Orthorhombic SnCaHf2O6 from first principles

SnCaHf2O6 was built from BaSrHf2O6 (Amm2; itself made from BaTiO3 by substitution) by replacing Ba by Sn, then replacing Sr by Ca.

How was it computed?
We optimised the atoms and lattice with plane-wave PBE in our DFT code, keeping the symmetry. We then ran the hybrid PBE0@PBE (GPAW) on the result. For comparison we relaxed it with the machine-learned potential SevenNet-l3i5.

Computing times, on virtual CPUs of a shared Intel Xeon (Granite Rapids) server
Method | k-points | One run
PBE (our DFT code) | 3×6×6 | 33 s on 1 CPU
r2SCAN (our DFT code) | 3×6×6 | 47 s on 1 CPU
PBE0@PBE (GPAW) | 2×3×3 | not given
SevenNet-l3i5 | n/a | under 1 s on 1 CPU
One run is the wall time to compute the 10-atom cell from scratch, at fixed geometry with those k-points, plus any analysis of its bands, orbitals and charges, which differs between methods.

A machine-learned potential finds that this structure, once disturbed, distorts and gains at least 59 meV per atom. The PBE0@PBE k-mesh misses a band edge, which was reached by a step of 0.49 eV along the PBE bands. In PBE, the valence edge lies off the points of symmetry and was only roughly located, which at times puts the hole mass 10% or more off.

Where are the atoms?
The crystal is orthorhombic (Amm2). Its primitive cell in extended XYZ format, in Å:
10
Lattice="8.2041 0 0 0 2.9118 3.0197 0 -2.9118 3.0197" pbc="T T T"
O 1.98 1.565 4.324
O 1.98 -1.565 4.324
O 0 0 2.812
O 6.224 1.565 4.324
O 6.224 -1.565 4.324
O 4.102 0 2.702
Ca 0 0 0.488
Sn 4.102 0 0.534
Hf 2.024 0 3.06
Hf 6.18 0 3.06

What does the calculation predict?
Band gap (eV): PBE gives 3.31, PBE0@PBE gives 5.10
Formation energy (eV/atom): PBE gives −2.842, SevenNet-l3i5 gives −2.902
Volume per atom (Å³): PBE gives 14.43, SevenNet-l3i5 gives 14.31
Harmonic-mean hole mass (m_e): PBE gives 1.76

In PBE the gap is nearly direct; the valence edge is mainly O p and Sn s; the conduction edge is mainly Sn p and O p.

What is known of its stability?
At 0 K, PBE finds it unstable, with imaginary vibration at the zone centre (down to 86i cm⁻¹).